Computed properties of AgFeRh4AlGa (I-4m2)

AgFeRh4AlGa was modelled from MgFeRh4Al2 (P4/mmm) by replacing Mg by Ag, then replacing 50% of the Al by Ga in an ordered pattern.

Method
The geometry is from PBEsol (our DFT code, 420 eV cutoff) under symmetry constraints. Single-point runs followed with the hybrid HSE06 (our DFT code) and r2SCAN (VASP). Values from the machine-learned potential PET-OMat-S follow a separate relaxation.

Computing times, on virtual CPUs of a shared AMD EPYC server
Method | k-points | One run
PBEsol (our DFT code) | 5×5×5 | 2 min on 1 CPU
r2SCAN (VASP) | 5×5×5 | not given
MS1 (VASP) | 5×5×5 | not given
HSE06 (our DFT code) | 5×5×5 | 4.3 min on 16 CPUs
PET-OMat-S | n/a | under 1 s on 1 CPU
PBEsol+DMFT (w2dynamics) | 6×6×6 | not given
One run is the wall time to compute the 16-atom cell from scratch, at fixed geometry with those k-points, plus any analysis of its bands, orbitals and charges, which differs between methods. DMFT's k-points and times are for primitive cells, which can have fewer atoms, and one run covers its bands and all the iterations of its loop.

HSE06 tends to make a metal's bands too wide and its moments too large, so a GGA is often nearer to measurement. The density of states is a broadened average over interpolated bands, and can be 20% or more from the value at the Fermi level itself. Bulk AgFeRh4AlGa was computed with parallel spins. At its relaxed geometry under PBEsol, one antiparallel start ends about 95 meV per magnetic atom higher, and no other order was tried.

Structure
The crystal is tetragonal, I-4m2 (No. 119), with a = 5.954 Å, c = 12.373 Å. Its sites are Ag 4e (0, 0, 0.2508); Ga 2a (0, 0, 0), 2d (1/2, 0, 1/4); Al 2b (0, 0, 1/2), 2c (0, 1/2, 1/4); Fe 4f (0, 1/2, 0.0015); Rh 16j (0.250, 0.249, 0.1175).

Properties
Property | PBEsol | HSE06 | PET-OMat-S | r2SCAN
Formation energy (eV/atom) | −0.386 | n/a | −0.389 | n/a
Spin moment per atom (μB) | 0.56 | 0.64 | n/a | 0.61
Volume per atom (Å³) | 13.71 | n/a | 14.25 | n/a
Bulk modulus (GPa) | 209 | n/a | 182 | n/a
Density of states within 0.4 eV of E_F (states/eV per atom) | 0.61 | 0.25 | n/a | 0.44
Shear modulus (GPa) | 74 | n/a | 65 | n/a

It has no band gap in PBEsol, and the states at the Fermi level are mainly Rh d. It has none in HSE06 either. Dynamical mean-field theory (PBEsol+DMFT in w2dynamics; U = 6.6 eV and J = 0.82 eV on Fe d; U = 4.5 eV and J = 0.67 eV on Rh d) describes the paramagnet at 600 K. Such results depend on U and J. The paramagnet is a bad metal, in which d electrons of Fe scatter too strongly to form quasiparticles, so it has no mass enhancement. It has unscreened d moments of up to 3.0 μB.

Stability
At 0 K, PBEsol finds no imaginary vibration at the zone centre.